Relaxed structures: Hf2Zr2VSe10

Sheets with different numbers of (001) layers were taken from layered Hf2Zr2VSe10, stacked as in the bulk. Indices refer to the conventional cell of the ordered crystal (C2/m). Each sheet stands free in vacuum, and its atoms and in-plane lattice relaxed.

Hf2Zr2VSe10 (C2/m), spin-polarized, relaxed in r2SCAN+D3(BJ):
{"group": "C2/m", "cell": {"a": 32.002, "b": 3.732, "c": 6.088, "beta": 90.16}, "sites": [["Hf", "4i", 0.1989, 0, 0.0002], ["Se", "4i", 0.0285, 0.5, 0.7545], ["Se", "4i", 0.0627, 0, 0.2552], ["Se", "4i", 0.132, 0, 0.7398], ["Se", "4i", 0.1655, 0.5, 0.2558], ["Se", "4i", 0.233, 0.5, 0.7448], ["V", "2a", 0, 0, 0], ["Zr", "4i", 0.0962, 0.5, 0.9956]]}

Hf2Zr2VSe10 (C2/m), spin-polarized, relaxed in rVV10:
{"group": "C2/m", "cell": {"a": 32.35, "b": 3.76, "c": 6.116, "beta": 90.05}, "sites": [["Hf", "4i", 0.1988, 0, 0.001], ["Se", "4i", 0.0286, 0.5, 0.751], ["Se", "4i", 0.0624, 0, 0.2635], ["Se", "4i", 0.1316, 0, 0.7389], ["Se", "4i", 0.1655, 0.5, 0.2621], ["Se", "4i", 0.233, 0.5, 0.7408], ["V", "2a", 0, 0, 0], ["Zr", "4i", 0.0961, 0.5, 0.0007]]}

A sheet of Hf2Zr2VSe10 (C2/m), 1 layer, spin-polarized, relaxed in r2SCAN+D3(BJ):
15
Lattice="16.1171 -0.0063 0 -0.4311 3.7092 0 0 0 16.2239" pbc="T T F"
Se 8.459 0.983 6.542
Se 11.457 3.211 6.452
Se 2.02 0.235 6.627
Se 15.025 1.746 6.591
Se 5.021 2.463 6.592
Zr 12.834 1.492 7.991
V 0 0 8.112
Hf 6.33 0.736 8.135
Hf 9.356 2.967 8.089
Zr 2.852 2.211 8.233
Se 10.665 1.24 9.632
Se 0.661 1.956 9.633
Se 13.666 3.468 9.597
Se 7.227 2.72 9.682
Se 4.229 0.492 9.772

A sheet of Hf2Zr2VSe10 (C2/m), 1 layer, spin-polarized, relaxed in rVV10:
15
Lattice="16.2578 -0.0015 0 -0.4338 3.732 0 0 0 16.2239" pbc="T T F"
Se 11.573 3.236 6.448
Se 8.543 0.993 6.513
Se 5.072 2.481 6.539
Se 2.035 0.237 6.56
Se 15.153 1.761 6.573
Zr 12.952 1.505 8.033
V 0 0 8.112
Hf 6.38 0.742 8.125
Hf 9.444 2.989 8.099
Zr 2.872 2.225 8.191
Se 10.752 1.25 9.685
Se 0.671 1.969 9.651
Se 7.281 2.737 9.711
Se 13.789 3.494 9.663
Se 4.251 0.494 9.776

A sheet of Hf2Zr2VSe10 (C2/m), 2 layers, spin-polarized, relaxed in r2SCAN+D3(BJ):
30
Lattice="16.1009 -0.0075 0 -0.431 3.7078 0 0 0 22.3347" pbc="T T F"
Se 8.461 0.983 6.486
Se 5.003 2.46 6.522
Se 11.474 3.213 6.458
Se 1.975 0.23 6.603
Se 15.006 1.744 6.634
Zr 12.811 1.489 8.023
Hf 9.337 2.964 8.046
Hf 6.314 0.734 8.064
Zr 2.843 2.209 8.172
V 15.649 3.698 8.166
Se 10.618 1.234 9.609
Se 0.694 1.96 9.645
Se 7.2 2.716 9.618
Se 13.647 3.465 9.637
Se 4.229 0.492 9.704
Se 11.446 3.209 12.631
Se 2.028 0.236 12.698
Se 8.475 0.985 12.717
Se 14.981 1.741 12.689
Se 5.057 2.467 12.726
V 0.025 0.003 14.169
Zr 12.832 1.491 14.163
Hf 6.338 0.737 14.289
Zr 2.864 2.212 14.312
Hf 9.361 2.967 14.271
Se 0.669 1.957 15.701
Se 13.7 3.471 15.732
Se 10.672 1.24 15.812
Se 7.214 2.717 15.849
Se 4.201 0.488 15.877

A sheet of Hf2Zr2VSe10 (C2/m), 2 layers, spin-polarized, relaxed in rVV10:
30
Lattice="16.2583 -0.0003 0 -0.4335 3.7296 0 0 0 22.3347" pbc="T T F"
Se 1.997 0.232 6.523
Se 8.562 0.995 6.455
Se 5.071 2.479 6.463
Se 11.611 3.24 6.453
Se 15.15 1.761 6.6
Hf 6.381 0.742 8.051
Zr 12.952 1.505 8.064
Zr 2.876 2.224 8.112
Hf 9.444 2.988 8.054
V 15.813 3.728 8.157
Se 7.27 2.735 9.646
Se 4.258 0.495 9.7
Se 10.724 1.246 9.661
Se 0.71 1.973 9.655
Se 13.798 3.494 9.702
Se 2.032 0.236 12.632
Se 11.571 3.235 12.634
Se 8.56 0.995 12.688
Se 15.119 1.757 12.679
Se 5.105 2.483 12.674
V 0.016 0.002 14.178
Zr 12.954 1.506 14.223
Hf 6.386 0.742 14.281
Zr 2.878 2.224 14.271
Hf 9.448 2.988 14.283
Se 0.679 1.969 15.735
Se 13.832 3.498 15.811
Se 4.219 0.49 15.882
Se 10.758 1.25 15.871
Se 7.268 2.735 15.88
